Crystal record: PrMn2ZnP3 (Cmcm)

The starting structure is that of PrZn3P3 (P63/mmc), with the Zn on one of its sites replaced by Mn.

VASP relaxed the atoms and the lattice in PBE, with PBE PAW potentials (P, Mn_pv, Zn, Pr_3), a 520 eV cutoff, Gaussian smearing of 0.1 eV and 7×4×2 k-points along the computed cell's own vectors. The spins are collinear and spin–orbit coupling is left out, so no moment has an orbital part. An atom's moment is the part within a sphere round it, so the atoms' moments needn't add up to the cell's. In a test, such moments on V to Ni lay typically 0.2 to 0.4 μB from measured ordered moments. In a test, a search of spin orders like the one below ended with antiparallel spins for three in four known antiferromagnets, and with parallel ones for seven in eight ferromagnets.

Computing times, on virtual CPUs of a shared Intel Xeon server
Method | k-points | Work | Runs | Total CPU time
PBE (VASP) | 7×4×2 | 1 cell of 28 atoms, relaxed | 10 | 16 h
A total includes any relaxation, mostly from another method's geometry, and further runs for band edges, spin states, other properties or references, whose cells and meshes can differ.

A machine-learned potential finds that the relaxed structure, once disturbed, distorts and gains about 9 meV per atom or more. The 4f electrons of Pr are frozen in the core, as in Pr³⁺, so no computed moment includes theirs. By Hund's rules the free ion has 3.2 μB, from spin and orbit together, and a crystal's field can lower that. The PBE formation energy is against the pure elements, each relaxed by the same method, and has no fitted corrections. In a test on known compounds, such values lay typically 0.05 eV per atom from measured enthalpies, and over 0.18 in one case of ten. It doesn't show whether the crystal is stable against other compounds.

The crystal is orthorhombic (Cmcm). Its 28-atom cell in POSCAR format:
PrMn2ZnP3
1.0
4.0205 0 0
0 6.9316 0
0 0 19.8612
P Mn Zn Pr
12 8 4 4
Direct
0.5 0.1719 0.75
0 0.3281 0.25
0.5 0.1663 0.0937
0 0.3337 0.5937
0 0.3337 0.9063
0.5 0.1663 0.4063
0 0.6719 0.75
0.5 0.8281 0.25
0 0.6663 0.0937
0.5 0.8337 0.5937
0.5 0.8337 0.9063
0 0.6663 0.4063
0.5 0.1634 0.6318
0 0.3366 0.1318
0 0.3366 0.3682
0.5 0.1634 0.8682
0 0.6634 0.6318
0.5 0.8366 0.1318
0.5 0.8366 0.3682
0 0.6634 0.8682
0 0.3376 0.75
0.5 0.1624 0.25
0.5 0.8376 0.75
0 0.6624 0.25
0 0 0.5
0 0 0
0.5 0.5 0.5
0.5 0.5 0

Spin moments in μB, without the 4f electrons of Pr, in the same order of atoms:
PBE: 0.00 0.00 −0.02 −0.02 0.02 0.02 0.00 0.00 0.02 0.02 −0.02 −0.02 3.50 3.50 −3.50 −3.50 −3.50 −3.50 3.50 3.50 0.00 0.00 0.00 0.00 −0.04 0.04 0.04 −0.04

Net spin moment of the 28-atom cell, without the 4f electrons of Pr: PBE gives 0.00 μB
Formation energy: PBE gives −0.559 eV/atom
Volume: PBE gives 19.77 Å³ per atom

In PBE the state given has antiparallel spins that cancel, and no gap or one of under 0.1 eV. Its spins started with sizes of 4 μB on Mn. The cell was doubled to hold this order. The crystal was first relaxed from a start with parallel spins, and two other patterns of signs were then tried at that geometry. The lower lay 162 meV per atom of Mn below the first state, so it was relaxed in its turn and is the one given. The first had parallel spins, with a net moment of 31.77 μB for this cell. An order that wasn't tried may lie lower. The relaxation kept the symmetry of the atoms and their starting spins. Any distortions of under 0.02 Å were then averaged out. The crystal started in the space group P63/mmc and ended in Cmcm. That change may belong to this one state at 0 K, and need not be seen in a sample.